Relaxed structures: Cd8S4Te3Se

The amount of P in Cd8S4Te3Se was varied, by putting it in place of one S atom (site 2 of 2) in cells of 32 and 16 atoms. In each cell the atoms and the lattice relaxed.

P substituting for S (site 2 of 2) in Cd8S4Te3Se (P3m1), 12.5% P, relaxed in PBE (VASP):
{"group": "P3m1", "cell": {"a": 8.738, "c": 14.558}, "sites": [["Cd", "1b", "1/3", "2/3", 0.5019], ["Cd", "1b", "1/3", "2/3", 0.9938], ["Cd", "1c", "2/3", "1/3", 0.2613], ["Cd", "1c", "2/3", "1/3", 0.7692], ["Cd", "3d", 0.1722, 0.3443, 0.7644], ["Cd", "3d", 0.1748, 0.3496, 0.2635], ["Cd", "3d", 0.3323, 0.1661, 0.4858], ["Cd", "3d", 0.3433, 0.1716, 0.9842], ["P", "1c", "2/3", "1/3", 0.9393], ["S", "1c", "2/3", "1/3", 0.4371], ["S", "3d", 0.1679, 0.3357, 0.9398], ["S", "3d", 0.1699, 0.3398, 0.4397], ["Se", "1b", "1/3", "2/3", 0.1847], ["Se", "1b", "1/3", "2/3", 0.6888], ["Te", "3d", 0.3275, 0.1637, 0.1844], ["Te", "3d", 0.3322, 0.1661, 0.6818]]}

P substituting for S (site 2 of 2) in Cd8S4Te3Se (P3m1), 25% P, spin-polarized, relaxed in PBE (VASP):
{"group": "P3m1", "cell": {"a": 8.688, "c": 7.344}, "sites": [["Cd", "1a", 0, 0, 0.9949], ["Cd", "1c", "2/3", "1/3", 0.5367], ["Cd", "3d", 0.1595, 0.3189, 0.5326], ["Cd", "3d", 0.5046, 0.0092, 0.9679], ["P", "1c", "2/3", "1/3", 0.874], ["S", "3d", 0.1647, 0.3293, 0.8795], ["Se", "1a", 0, 0, 0.3728], ["Te", "3d", 0.0054, 0.5027, 0.3629]]}
